Computed properties of Fe2RuB3 (R32)

Fe2RuB3 was built from RuB (P-6m2) by replacing 66.7% of the Ru by Fe in an ordered pattern.

r2SCAN: meta-GGA DFT (our DFT code), gave the structure
HSE06: hybrid DFT (our DFT code), relaxed for itself
PBEsol: plane-wave DFT (VASP), relaxed for itself

Computing times, on virtual CPUs of a shared Intel Xeon server
Method | k-points | One run
r2SCAN (our DFT code) | 10×10×10 | 2.6 min on 1 CPU
r2SCAN (GPAW) | 10×10×10 | not given
PBEsol (VASP) | 10×10×10 | not given
r2SCAN (our DFT code, second run) | 10×10×10 | 1.7 min on 1 CPU
SCAN+rVV10 (VASP) | 10×10×10 | not given
HSE06 (our DFT code) | 8×8×8 | 3.3 min on 2 CPUs
HISS (our DFT code) | 8×8×8 | 3.5 min on 2 CPUs
RPA@r2SCAN (VASP) | n/a | not given
One run is the wall time to compute the 6-atom cell from scratch, at fixed geometry with those k-points, plus any analysis of its bands, orbitals and charges, which differs between methods. The RPA's time for a cell covers about twenty starts of its program, on the primitive cell and several k-meshes, which count as one run.

The properties listed below are for a state with no moment on Fe. HSE06 tends to make a metal's bands too wide and its moments too large, so a GGA is often nearer to measurement. The density of states is a broadened average over interpolated bands, and can be 20% or more from the value at the Fermi level itself.

The crystal is trigonal (R32). Its primitive cell in extended XYZ format, in Å:
6
Lattice="2.7198 0 2.7356 -1.3599 2.3554 2.7356 -1.3599 -2.3554 2.7356" pbc="T T T"
B -1.298 -0.749 4.103
B 0 1.499 4.103
B 1.298 -0.749 4.103
Ru 0 0 0
Fe 0 0 2.737
Fe 0 0 5.47

Property | r2SCAN | HSE06 | PBEsol
Formation energy (eV/atom) | −0.035 | 0.179 | −0.260
Volume per atom (Å³) | 8.76 | 8.57 | 8.67
Bulk modulus (GPa) | n/a | 329 | n/a
Density of states within 0.4 eV of E_F (states/eV per atom) | 0.39 | 0.27 | 0.46
Shear modulus (GPa) | n/a | 203 | n/a
Debye temperature from elasticity (K) | n/a | 818 | n/a

It has no band gap in r2SCAN, and the states at the Fermi level are mainly Fe d. It has none in HSE06 or HISS either.

At 0 K, HSE06 finds no imaginary vibration at the zone centre, though the hybrid HISS in our DFT code finds it unstable, with imaginary vibration at the zone centre (down to 954i cm⁻¹). Its r2SCAN energy of mixing from RuB and FeB in the P-6m2 structure is +42 meV/atom. The RPA's numerical error is about 5 meV per atom in a crystal with a clear gap and 15 in one without, or at times three times that, so it doesn't resolve smaller differences. Its formation energies count from magnetic elements whose own energies can be 0.1 to 0.2 eV per atom off. In RPA@r2SCAN (VASP), at the r2SCAN geometry, this crystal's formation energy from the elements is −0.096 eV/atom, and its energy of mixing from RuB and FeB in the P-6m2 structure is 25.7 meV/atom.